Computed properties of Au5In (P-62m)

This crystal was derived from Au5Ag (P-62m) by replacing Ag by In.

r2SCAN: meta-GGA DFT (our DFT code), gave the structure
PBEsol: plane-wave DFT (our DFT code), relaxed for itself

Computing times, on virtual CPUs of a shared AMD EPYC server
Method | k-points | One run
r2SCAN (our DFT code) | 9×9×9 | 60 s on 1 CPU
PBEsol (our DFT code) | 9×9×9 | 43 s on 1 CPU
TM (VASP) | 9×9×9 | not given
r2SCAN+SOC (our DFT code) | 9×9×9 | 97 s on 2 CPUs
HSE06 (our DFT code) | 7×7×7 | 51 s on 6 CPUs
HSEsol (our DFT code) | 7×7×7 | 42 s on 6 CPUs
One run is the wall time to compute the 6-atom cell from scratch, at fixed geometry with those k-points, plus any analysis of its bands, orbitals and charges, which differs between methods.

The plasma energy is the unscreened one, from the bands' slopes on the Fermi surface, which was sampled on a fine grid of its own, and not on the k-mesh. It is not the plasmon's energy, which is shifted by transitions between bands. Among metals that have been measured, Drude fits to optical data mostly come within 10% of such values for simple and noble metals. They are up to about 40% lower for transition metals and their compounds, and lower still for strongly correlated ones. The mean over directions is a root mean square. Spin-orbit coupling can matter with Au: in tests on metals with 5d elements, it lowered the plasma energy by 5% typically and 17% at most. The resistivity is only the part that phonons cause in a perfect, ordered crystal, by the Boltzmann equation with harmonic phonons and no thermal expansion. In tests, half of 74 compounds measured 1.1 to 2 times r2SCAN's value, or 1.2 to 2.1 times PBEsol's, in part from their defects. A quarter measured more, carbides often several times as much, and a few about a third less than was computed. Spin-orbit coupling is left out, and can matter with Au: in tests with Ta, W, Re, Ir and Pt, leaving it out put the resistivity 4 to 36% low. The mean over directions is the inverse of the mean conductivity, and is near a polycrystal's value.

{"space_group": "P-62m (No. 189)", "abc_angstrom": [5.092, 5.092, 4.822], "angles": [90, 90, 120], "sites": [["In", "1a", 0, 0, 0], ["Au", "2c", 0.3333, 0.6667, 0], ["Au", "3g", 0, 0.6677, 0.5]]}

Formation energy (eV/atom): r2SCAN gives −0.098, PBEsol gives −0.098
Volume per atom (Å³): r2SCAN gives 18.04, PBEsol gives 17.55
Resistivity from phonons at 300 K (mean over directions), in μΩ cm: r2SCAN gives 9.40, PBEsol gives 7.56
Drude plasma energy (mean over directions), in eV: r2SCAN gives 7.83, PBEsol gives 7.68

It has no band gap in r2SCAN. It has none in HSE06 or HSEsol either.

At 0 K, r2SCAN finds no imaginary vibration in a supercell of 72 atoms.